Relaxed structures: GeSi5N8

Biaxial strain was applied to GeSi5N8 in the (001) plane. Positive strain is tensile. The atoms and the rest of the lattice relaxed, so that the only stress is the imposed one.

GeSi5N8 (I-4), -0.8% biaxial strain in the (001) plane, relaxed in PBEsol (VASP):
{"group": "I-4", "cell": {"a": 6.448, "c": 6.605}, "sites": [["Ge", "2a", 0, 0, 0], ["N", "8g", 0.0317, 0.7203, 0.4041], ["N", "8g", 0.0327, 0.772, 0.8382], ["Si", "2c", 0, 0.5, 0.25], ["Si", "8g", 0.1199, 0.2502, 0.6232]]}

GeSi5N8 (I-4), +0.8% biaxial strain in the (001) plane, relaxed in PBEsol (VASP):
{"group": "I-4", "cell": {"a": 6.552, "c": 6.488}, "sites": [["Ge", "2a", 0, 0, 0], ["N", "8g", 0.0335, 0.7202, 0.4033], ["N", "8g", 0.0346, 0.7723, 0.8386], ["Si", "2c", 0, 0.5, 0.25], ["Si", "8g", 0.1219, 0.2502, 0.6231]]}

GeSi5N8 (I-4), +1.6% biaxial strain in the (001) plane, relaxed in PBEsol (VASP):
{"group": "I-4", "cell": {"a": 6.604, "c": 6.431}, "sites": [["Ge", "2a", 0, 0, 0], ["N", "8g", 0.0342, 0.7202, 0.4028], ["N", "8g", 0.0354, 0.7723, 0.839], ["Si", "2c", 0, 0.5, 0.25], ["Si", "8g", 0.1227, 0.2502, 0.6231]]}

GeSi5N8 (I-4), +1.6% biaxial strain in the (001) plane, other dimensions held, relaxed in PBEsol (VASP):
{"group": "I-4", "cell": {"a": 6.604, "c": 6.546}, "sites": [["Ge", "2a", 0, 0, 0], ["N", "8g", 0.0344, 0.7191, 0.4045], ["N", "8g", 0.0356, 0.7733, 0.8374], ["Si", "2c", 0, 0.5, 0.25], ["Si", "8g", 0.1219, 0.2503, 0.6233]]}
